Computed properties of IrCoNi2Si4 (Pm)

This crystal was built from IrPdNi2Si4 (Pm; itself made from NiSi by substitution) by replacing Pd by Co.

How was it computed?
PBEsol: plane-wave DFT (VASP), gave the structure
SevenNet-0: machine-learned potential, relaxed for itself

Computing times, on virtual CPUs of a shared server
Method | k-points | One run
PBEsol (VASP) | 7×11×6 | 3.7 min on 1 CPU
r2SCAN (VASP) | 7×11×6 | 6.4 min on 4 CPUs
SevenNet-0 | n/a | under 1 s on 1 CPU
One run is the wall time to compute the 8-atom cell from scratch, at fixed geometry with those k-points, plus any analysis of its bands, orbitals and charges, which differs between methods.

The density of states is a broadened average over interpolated bands, and can be 20% or more from the value at the Fermi level itself. The properties listed below are for a state with no moment on Co or Ni.

Where are the atoms?
Monoclinic, Pm (No. 6), with a = 5.249 Å, b = 3.204 Å, c = 5.888 Å, β = 90.0°
Si 1b (0.822, 1/2, 0.581), 1a (0.184, 0, 0.445), 1b (0.311, 1/2, 0.911), 1a (0.677, 0, 0.065)
Ni 1a (0.510, 0, 0.695), 1b (0.496, 1/2, 0.310)
Co 1a (0.004, 0, 0.801)
Ir 1b (0.996, 1/2, 0.192)

What does the calculation predict?
Property | PBEsol | SevenNet-0
Formation energy (eV/atom) | −0.634 | −0.583
Volume per atom (Å³) | 12.38 | 12.62
Bulk modulus (GPa) | n/a | 175
Density of states at E_F (states/eV per atom) | 0.36 | n/a

It has no band gap in PBEsol, and the states at the Fermi level are mainly Ni d, Co d and Ir d.

What is known of its stability?
At 0 K, SevenNet-0 finds no imaginary vibration in a supercell of 32 atoms.